WMoIrO9 (P4mm)

The starting structure is that of IrO3 (Pm-3m), with 1/3 of the Ir replaced by Mo and 1/3 of the Ir replaced by W in one ordered arrangement.

The geometry is from PBEsol (GPAW, 800 eV cutoff) under symmetry constraints. Values from the machine-learned potential PET-OMAD-S follow a separate relaxation.

Computing times, on virtual CPUs of a shared server
Method | k-points | One run
PBEsol (GPAW) | 8×8×3 | 2.8 min on 6 CPUs
rSCAN (GPAW) | 8×8×3 | 4.6 min on 8 CPUs
PET-OMAD-S | n/a | under 1 s on 1 CPU
One run is the wall time to compute the 12-atom cell from scratch, at fixed geometry with those k-points, plus any analysis of its bands, orbitals and charges, which differs between methods.

A machine-learned potential finds that this structure, once disturbed, distorts and gains at least 20 meV per atom. The density of states is a broadened average over interpolated bands, and can be 20% or more from the value at the Fermi level itself. A review of the runs doubts the density of states, as the average over energy may be far from the value at the Fermi level itself, and can even change the other way.

The crystal is tetragonal, P4mm (No. 99), with a = 3.772 Å, c = 11.308 Å. Its sites are O 1b (1/2, 1/2, 0.0005), 2c (0, 1/2, 0.1674), 1b (1/2, 1/2, 0.3333), 2c (0, 1/2, 0.5000), 1b (1/2, 1/2, 0.6664), 2c (0, 1/2, 0.8333); Mo 1b (1/2, 1/2, 0.1670); W 1b (1/2, 1/2, 0.8325); Ir 1b (1/2, 1/2, 0.4990).

At 0 K, PET-OMAD-S finds it unstable, with imaginary vibration at the zone centre (down to 213i cm⁻¹).

Property | Method and value
Formation energy (eV/atom) | PBEsol gives −1.529
Volume per atom (Å³) | PBEsol gives 13.41, PET-OMAD-S gives 13.53
Density of states within 0.4 eV of E_F (states/eV per atom) | PBEsol gives 0.30

It has no band gap in PBEsol, and the states at the Fermi level are mainly Ir d and O p.